Relaxed structures: NaIn2

In NaIn2, every In atom was replaced by Ga or Sn. Each began in the structure of NaIn2, and the atoms and the lattice relaxed within its symmetry.

NaIn2 (I4/mmm), relaxed in PBE+D3 (GPAW):
{"group": "I4/mmm", "cell": {"a": 3.303, "c": 14.181}, "sites": [["In", "4e", 0, 0, 0.3285], ["Na", "2a", 0, 0, 0]]}

NaIn2 (I4/mmm), relaxed in r2SCAN (VASP):
{"group": "I4/mmm", "cell": {"a": 3.319, "c": 14.174}, "sites": [["In", "4e", 0, 0, 0.3282], ["Na", "2a", 0, 0, 0]]}

NaIn2 (I4/mmm), relaxed in PW91 (SIESTA):
{"group": "I4/mmm", "cell": {"a": 3.365, "c": 14.413}, "sites": [["In", "4e", 0, 0, 0.3291], ["Na", "2a", 0, 0, 0]]}

NaGa2 (I4/mmm), relaxed in r2SCAN (VASP):
{"group": "I4/mmm", "cell": {"a": 2.94, "c": 13.548}, "sites": [["Ga", "4e", 0, 0, 0.3242], ["Na", "2a", 0, 0, 0]]}

NaGa2 (I4/mmm), relaxed in PW91 (SIESTA):
{"group": "I4/mmm", "cell": {"a": 3.069, "c": 13.477}, "sites": [["Ga", "4e", 0, 0, 0.3224], ["Na", "2a", 0, 0, 0]]}

NaSn2 (I4/mmm), unstable to distortion according to a learned potential, relaxed in PBE+D3 (GPAW):
{"group": "I4/mmm", "cell": {"a": 3.958, "c": 10.376}, "sites": [["Na", "2a", 0, 0, 0], ["Sn", "4e", 0, 0, 0.3172]]}

NaSn2 (I4/mmm), unstable to distortion according to a learned potential, relaxed in r2SCAN (VASP):
{"group": "I4/mmm", "cell": {"a": 3.957, "c": 10.612}, "sites": [["Na", "2a", 0, 0, 0], ["Sn", "4e", 0, 0, 0.3131]]}

NaSn2 (I4/mmm), unstable to distortion according to a learned potential, relaxed in PW91 (SIESTA):
{"group": "I4/mmm", "cell": {"a": 4.025, "c": 10.605}, "sites": [["Na", "2a", 0, 0, 0], ["Sn", "4e", 0, 0, 0.3163]]}

NaSn2 (I4/mmm), held on the lattice of NaIn2, relaxed in PBEsol (VASP):
{"group": "I4/mmm", "cell": {"a": 3.282, "c": 14.225}, "sites": [["Na", "2a", 0, 0, 0], ["Sn", "4e", 0, 0, 0.3281]]}

NaSn2 (I4/mmm), held on the lattice of NaIn2, relaxed in r2SCAN (VASP):
{"group": "I4/mmm", "cell": {"a": 3.319, "c": 14.174}, "sites": [["Na", "2a", 0, 0, 0], ["Sn", "4e", 0, 0, 0.3276]]}

NaSn2 (I4/mmm), held on the lattice of NaIn2, relaxed in PW91 (SIESTA):
{"group": "I4/mmm", "cell": {"a": 3.365, "c": 14.412}, "sites": [["Na", "2a", 0, 0, 0], ["Sn", "4e", 0, 0, 0.3285]]}
